Relaxed structures: TaNbO5

In TaNbO5, a fraction x of the Nb atoms was replaced by Sb. Every composition used one cell of 14 atoms with 2 of these sites, and the atoms and the lattice relaxed.

Ta2NbSbO10 (Pm), relaxed in PBEsol (VASP):
{"group": "Pm", "cell": {"a": 5.267, "b": 3.53, "c": 12.436, "beta": 90.22}, "sites": [["Nb", "1b", 0.3637, 0.5, 0.3563], ["O", "1a", 0.0022, 0, 0.1259], ["O", "1a", 0.4795, 0, 0.8698], ["O", "1a", 0.4982, 0, 0.3745], ["O", "1a", 0.9999, 0, 0.629], ["O", "1b", 0.0642, 0.5, 0.2851], ["O", "1b", 0.242, 0.5, 0.5012], ["O", "1b", 0.4594, 0.5, 0.7076], ["O", "1b", 0.5653, 0.5, 0.2157], ["O", "1b", 0.7333, 0.5, 0.0002], ["O", "1b", 0.9612, 0.5, 0.7916], ["Sb", "1b", 0.6319, 0.5, 0.8512], ["Ta", "1b", 0.1347, 0.5, 0.6485], ["Ta", "1b", 0.8647, 0.5, 0.1432]]}

TaSbO5 (Pmc21), relaxed in PBEsol (VASP) (doubtful: a reported test of magnetic order or of stability may not show what is said of it):
{"group": "Pmc2_1", "cell": {"a": 3.834, "b": 3.865, "c": 13.02}, "sites": [["O", "2a", 0, 0.1897, 0.3516], ["O", "2a", 0, 0.2838, 0.6441], ["O", "2b", 0.5, 0.2223, 0.188], ["O", "2b", 0.5, 0.2707, 0.4994], ["O", "2b", 0.5, 0.2816, 0.8108], ["Sb", "2b", 0.5, 0.2769, 0.6493], ["Ta", "2b", 0.5, 0.2299, 0.3568]]}
